Relaxed structures: CdZnS2

The amount of Sb in strained CdZnS2 was varied, by putting it in place of one Cd atom in cells of 32 and 16 atoms. In each cell the atoms and the lattice normal to the strained plane relaxed.

CdZnS2 (Cmc21), under -2% of biaxial strain in the (10-10) plane (on the ordered crystal's own axes), relaxed in PBEsol (VASP):
{"group": "Cmc2_1", "cell": {"a": 3.859, "b": 6.965, "c": 12.799}, "sites": [["Cd", "4a", 0, 0.0038, 0.9976], ["S", "4a", 0, 0.0013, 0.8032], ["S", "4a", 0, 0.3226, 0.5725], ["Zn", "4a", 0, 0.3306, 0.7518]]}

Sb substituting for Cd in CdZnS2 (Cmc21), under -2% of biaxial strain in the (10-10) plane (on the ordered crystal's own axes), 12.5% Sb, spin-polarized, relaxed in PBEsol (VASP):
32
Lattice="7.7187 0 0 3.8594 -0.1849 6.9495 -3.8594 -12.798 0.3281" pbc="T T T"
Cd 3.859 -0.038 0.098
Cd 3.859 -6.392 0.164
S 3.859 -8.875 0.49
S 0 -9.023 0.718
S 1.707 -5.562 1.117
S 6.012 -5.562 1.117
Zn 1.886 -3.234 1.146
Zn 5.833 -3.234 1.146
S 3.859 -11.883 2.578
S 0 -12.022 2.749
Zn 3.859 -9.602 2.759
Zn 0 -9.749 2.939
Cd 1.804 -6.549 3.42
Cd 5.915 -6.549 3.42
S 1.865 -2.589 3.438
S 5.853 -2.589 3.438
Cd 5.877 -0.106 3.521
Cd 9.561 -0.106 3.521
S 1.954 -8.987 4.004
S 5.765 -8.987 4.004
S 3.859 -5.384 4.223
Zn 3.859 -3.125 4.548
Zn 7.719 -3.309 4.684
S 7.719 -5.599 4.818
S 1.974 -11.995 6.138
S 5.745 -11.995 6.138
Zn 1.974 -9.695 6.324
Zn 5.745 -9.695 6.324
Sb 3.859 -6.884 6.359
S 3.859 -2.684 6.874
Cd 3.859 -0.189 6.907
S 7.719 -2.734 6.991

Sb substituting for Cd in CdZnS2 (Cmc21), under -2% of biaxial strain in the (10-10) plane (on the ordered crystal's own axes), 12.5% Sb, spin-polarized, relaxed in LDA (SIESTA):
32
Lattice="7.7187 0 0 3.8594 -0.1681 6.7444 -3.8594 -12.7972 0.2867" pbc="T T T"
S 3.859 -2.551 0.08
Cd 3.859 -0.067 0.114
Cd 3.859 -6.375 0.232
S 3.859 -8.857 0.44
S 0 -8.952 0.649
S 1.676 -5.548 1.034
S 6.043 -5.548 1.034
Zn 1.884 -3.246 1.127
Zn 5.835 -3.246 1.127
S 3.859 -11.87 2.508
S 0 -12.01 2.687
Zn 3.859 -9.597 2.654
Zn 0 -9.752 2.821
Cd 1.743 -6.577 3.301
Cd 5.976 -6.577 3.301
S 1.859 -2.564 3.365
S 5.86 -2.564 3.365
Cd 5.878 -0.103 3.437
Cd 9.559 -0.103 3.437
S 3.859 -5.345 3.769
S 1.951 -8.992 3.859
S 5.768 -8.992 3.859
Zn 3.859 -3.149 4.404
Zn 7.719 -3.293 4.561
S 7.719 -5.572 4.687
S 1.973 -11.979 5.985
S 5.745 -11.979 5.985
Sb 3.859 -6.804 5.974
Zn 1.981 -9.691 6.136
Zn 5.738 -9.691 6.136
S 3.859 -2.679 6.682
Cd 3.859 -0.207 6.713

Sb substituting for Cd in CdZnS2 (Cmc21), under -2% of biaxial strain in the (10-10) plane (on the ordered crystal's own axes), 25% Sb, relaxed in PBEsol (VASP):
16
Lattice="3.8594 0 0 -1.9297 -0.1431 -3.5045 0 25.6025 1.013" pbc="T T T"
Cd 1.93 6.248 -3.247
S 1.93 3.781 -3.112
Cd 1.93 -0.021 -2.997
Sb 1.93 18.737 -2.56
Zn 0 9.482 -2.238
S 0 7.208 -2.058
S 1.93 23.124 -1.721
Zn 1.93 15.782 -1.482
S 1.93 13.513 -1.391
S 0 20.32 -0.993
S 1.93 0.982 -0.751
Zn 1.93 3.263 -0.781
Zn 0 22.549 -0.448
S 0 16.524 -0.328
Cd 0 12.653 -0.128
S 0 10.188 0.038

Sb substituting for Cd in CdZnS2 (Cmc21), under -2% of biaxial strain in the (10-10) plane (on the ordered crystal's own axes), 25% Sb, relaxed in LDA (SIESTA):
16
Lattice="3.8594 0 0 -1.9297 -0.1512 -3.4066 0 25.6049 1.0458" pbc="T T T"
S 1.93 3.784 -3.013
Cd 1.93 -0.021 -2.868
Sb 1.93 18.729 -2.46
Zn 0 9.465 -2.175
S 0 7.203 -2.03
Zn 1.93 15.742 -1.452
S 1.93 23.153 -1.528
S 1.93 13.49 -1.307
S 0 20.374 -0.995
S 1.93 1.006 -0.658
Zn 1.93 3.272 -0.729
S 0 16.489 -0.347
Zn 0 22.564 -0.313
Cd 0 12.62 -0.106
S 0 10.178 0.053
Cd 0 6.378 0.258
